Relaxed structures: FeB

The amount of Cr in FeB was varied, by putting it in place of one Fe atom in cells of 24, 16 and 8 atoms. In each cell the atoms and the lattice relaxed.

Cr substituting for Fe in FeB (Cmcm), 8.33% Cr, spin-polarized, relaxed in PBEsol (VASP):
{"group": "Imm2", "cell": {"a": 5.878, "b": 8.572, "c": 7.456}, "sites": [["B", "2a", 0, 0, 0.3093], ["B", "2b", 0, 0.5, 0.8046], ["B", "4c", 0.2494, 0.5, 0.9487], ["B", "4d", 0, 0.1676, 0.8039], ["B", "4d", 0, 0.3334, 0.3023], ["B", "8e", 0.2496, 0.3327, 0.444], ["Cr", "2a", 0, 0, 0.0171], ["Fe", "2b", 0, 0.5, 0.5158], ["Fe", "4c", 0.2489, 0, 0.733], ["Fe", "4d", 0, 0.1685, 0.5177], ["Fe", "4d", 0, 0.333, 0.0167], ["Fe", "8e", 0.2495, 0.164, 0.2331]]}

Cr substituting for Fe in FeB (Cmcm), 12.5% Cr, spin-polarized, relaxed in PBEsol (VASP):
16
Lattice="-1.422 -3.7427 -2.9471 -1.422 3.7427 -2.9471 5.6856 0 0.0013" pbc="T T T"
B -1.41 0.533 -5.156
B 1.408 0.519 -5.154
Cr -1.422 -2.671 -3.684
Fe 1.421 -2.681 -3.683
B -1.422 -0.505 -3.684
B 1.421 -0.542 -3.683
Fe 0.007 1.061 -3.672
Fe 2.834 1.061 -3.694
Fe -0.009 -1.058 -2.204
Fe 2.853 -1.067 -2.208
B 1.433 0.519 -2.212
B 4.251 0.533 -2.21
Fe 1.41 2.676 -2.211
Fe 4.272 2.685 -2.216
B 1.429 -0.53 -0.736
B 4.256 -0.53 -0.736

Cr substituting for Fe in FeB (Cmcm), 25% Cr, spin-polarized, relaxed in PBEsol (VASP):
8
Lattice="1.4257 -3.77 0 2.8507 -0.0002 2.9415 -2.8507 0.0002 2.9415" pbc="T T T"
Fe 0.003 -1.071 0.747
Cr 1.426 -2.686 2.206
B -1.437 -0.542 2.206
B 1.434 -0.509 2.206
B 0.001 -3.246 3.672
B 2.852 -3.247 3.682
Fe 0.003 -1.071 3.665
Fe 1.421 -2.708 5.148
